Relaxed structures: PtSi

In PtSi, one Pt atom in 16 was replaced by Ni, Zn or Ir. All runs used one cell of 32 atoms, in which the atoms and the lattice relaxed.

Ni substituting for Pt in PtSi (Pnma), 1 in 16, relaxed in PBE:
32
Lattice="-5.627 0 -5.9793 5.6196 0 -5.9723 5.6233 -7.2345 0.0035" pbc="T T T"
Pt 0.019 -0.889 -10.795
Pt 2.83 -4.51 -10.1
Si 0.99 -2.711 -9.464
Si 6.685 -6.33 -9.422
Si 4.621 -4.522 -8.47
Si -1.002 -0.904 -8.473
Pt 2.789 -6.33 -7.789
Ni 8.422 -6.33 -7.81
Pt 2.766 -2.66 -7.792
Pt 5.651 -6.33 -7.15
Pt -0.043 -2.727 -7.142
Pt 5.581 -2.699 -7.138
Si 7.458 -4.616 -6.494
Si 1.807 -4.507 -6.47
Si -3.817 -0.919 -6.474
Si 1.834 -0.81 -6.498
Si 9.347 -6.33 -5.563
Si 3.831 -6.33 -5.487
Si -1.813 -2.7 -5.467
Si 3.81 -2.726 -5.463
Pt 0.022 -4.537 -4.819
Pt 5.654 -4.52 -4.828
Pt 0.03 -0.906 -4.831
Pt 2.834 -4.568 -4.114
Pt -2.789 -0.858 -4.118
Pt 2.834 -0.916 -4.124
Si 6.625 -6.33 -3.468
Si 0.993 -2.715 -3.488
Si 4.59 -4.544 -2.469
Si -1.033 -0.882 -2.472
Pt 2.769 -2.766 -1.816
Pt 5.558 -6.33 -1.161

Ir substituting for Pt in PtSi (Pnma), 1 in 16, relaxed in PBE:
32
Lattice="-5.6319 0 -5.9995 5.6203 0 -5.9885 5.6261 -7.2599 0.0055" pbc="T T T"
Pt 0.008 -0.896 -10.818
Pt 2.834 -4.546 -10.149
Si 6.652 -6.352 -9.462
Si 0.987 -2.723 -9.49
Si 4.615 -4.534 -8.484
Si -1.012 -0.911 -8.489
Pt 2.782 -6.352 -7.826
Ir 8.412 -6.352 -7.815
Pt 2.771 -2.745 -7.831
Pt 5.596 -6.352 -7.151
Pt -0.04 -2.74 -7.156
Pt 5.586 -2.704 -7.151
Si 7.457 -4.555 -6.507
Si 1.8 -4.543 -6.48
Si -3.826 -0.902 -6.486
Si 1.831 -0.889 -6.513
Si 3.825 -6.352 -5.483
Si 9.393 -6.352 -5.526
Si -1.817 -2.724 -5.497
Si 3.81 -2.721 -5.492
Pt 0.014 -4.549 -4.824
Pt 5.668 -4.536 -4.835
Pt 0.042 -0.909 -4.84
Pt 2.835 -4.531 -4.155
Pt -2.791 -0.913 -4.161
Pt 2.839 -0.899 -4.155
Si 6.631 -6.352 -3.493
Si 0.993 -2.722 -3.496
Si 4.589 -4.564 -2.483
Si -1.037 -0.881 -2.488
Pt 2.777 -2.7 -1.837
Pt 5.606 -6.352 -1.149
